Relaxed structures: Hf2N2O

In Hf2N2O, every Hf atom was replaced by Ti or Zr. Each began in the structure of Hf2N2O, and the atoms and the lattice relaxed within its symmetry.

Hf2N2O (I4/mmm), relaxed in vdW-DF3-opt1 (Quantum ESPRESSO):
{"group": "I4/mmm", "cell": {"a": 3.985, "c": 10.887}, "sites": [["Hf", "4e", 0, 0, 0.1788], ["N", "4d", 0, 0.5, 0.25], ["O", "2a", 0, 0, 0]]}

Ti2N2O (I4/mmm), relaxed in vdW-DF3-opt1 (Quantum ESPRESSO):
{"group": "I4/mmm", "cell": {"a": 3.763, "c": 9.907}, "sites": [["N", "4d", 0, 0.5, 0.25], ["O", "2a", 0, 0, 0], ["Ti", "4e", 0, 0, 0.1825]]}

Zr2N2O (I4/mmm), relaxed in LDA (Quantum ESPRESSO):
{"group": "I4/mmm", "cell": {"a": 3.964, "c": 10.956}, "sites": [["N", "4d", 0, 0.5, 0.25], ["O", "2a", 0, 0, 0], ["Zr", "4e", 0, 0, 0.1777]]}

Zr2N2O (I4/mmm), relaxed in vdW-DF3-opt1 (Quantum ESPRESSO):
{"group": "I4/mmm", "cell": {"a": 3.999, "c": 11.048}, "sites": [["N", "4d", 0, 0.5, 0.25], ["O", "2a", 0, 0, 0], ["Zr", "4e", 0, 0, 0.1776]]}

Ti2N2O (I4/mmm), held on the lattice of Hf2N2O, relaxed in r2SCAN (VASP):
{"group": "I4/mmm", "cell": {"a": 3.98, "c": 10.822}, "sites": [["N", "4d", 0, 0.5, 0.25], ["O", "2a", 0, 0, 0], ["Ti", "4e", 0, 0, 0.1781]]}

Ti2N2O (I4/mmm), held on the lattice of Hf2N2O, relaxed in PBEsol (VASP):
{"group": "I4/mmm", "cell": {"a": 3.966, "c": 10.815}, "sites": [["N", "4d", 0, 0.5, 0.25], ["O", "2a", 0, 0, 0], ["Ti", "4e", 0, 0, 0.1782]]}

Ti2N2O (I4/mmm), held on the lattice of Hf2N2O, relaxed in LDA (Quantum ESPRESSO):
{"group": "I4/mmm", "cell": {"a": 3.95, "c": 10.795}, "sites": [["N", "4d", 0, 0.5, 0.25], ["O", "2a", 0, 0, 0], ["Ti", "4e", 0, 0, 0.1782]]}

Ti2N2O (I4/mmm), held on the lattice of Hf2N2O, relaxed in vdW-DF3-opt1 (Quantum ESPRESSO):
{"group": "I4/mmm", "cell": {"a": 3.985, "c": 10.887}, "sites": [["N", "4d", 0, 0.5, 0.25], ["O", "2a", 0, 0, 0], ["Ti", "4e", 0, 0, 0.1779]]}
